Fe4Sb2TeSe (P-6m2)

This crystal was derived from Cr2SbTe (P-6m2) by replacing Cr by Fe, then making a 1 + 1 superlattice of Te and Se (0001) planes.

How was it computed?
PBEsol: plane-wave DFT (GPAW), gave the structure
MACE-MPA-0: machine-learned potential, relaxed for itself
r2SCAN: meta-GGA DFT (VASP), at the PBEsol geometry

Computing times, on virtual CPUs of a shared Intel Xeon server
Method | k-points | One run
PBEsol (GPAW) | 11×11×4 | 2.3 min on 8 CPUs
r2SCAN (VASP) | 11×11×4 | not given
MACE-MPA-0 | n/a | under 1 s on 1 CPU
One run is the wall time to compute the 8-atom cell from scratch, at fixed geometry with those k-points, plus any analysis of its bands, orbitals and charges, which differs between methods.

The density of states is a broadened average over interpolated bands, and can be 20% or more from the value at the Fermi level itself. Bulk Fe4Sb2TeSe (1 + 1 superlattice) was computed with parallel spins. At its relaxed geometry under PBEsol, one antiparallel start ends about 75 meV per magnetic atom higher, and no other order was tried.

Where are the atoms?
The crystal is hexagonal (P-6m2). Its primitive cell in POSCAR format:
Fe4Sb2TeSe
1.0
3.9098 0 0
-1.9549 3.386 0
0 0 9.85
Fe Sb Se Te
4 2 1 1
Direct
0 0 0.3741
0 0 0.8805
0 0 0.1195
0 0 0.6259
0.6667 0.3333 0.2463
0.6667 0.3333 0.7537
0.3333 0.6667 0
0.3333 0.6667 0.5

What is known of its stability?
At 0 K, MACE-MPA-0 finds no imaginary vibration in a supercell of 32 atoms.

What does the calculation predict?
Formation energy (eV/atom): PBEsol gives −0.025, MACE-MPA-0 gives 0.032
Spin moment per atom (μB): PBEsol gives 0.63, r2SCAN gives 0.99
Volume per atom (Å³): PBEsol gives 16.30, MACE-MPA-0 gives 17.11
Bulk modulus (GPa): MACE-MPA-0 gives 73
Density of states within 0.4 eV of E_F (states/eV per atom): PBEsol gives 0.96, r2SCAN gives 0.86

It has no band gap in PBEsol, and the states at the Fermi level are mainly Fe d.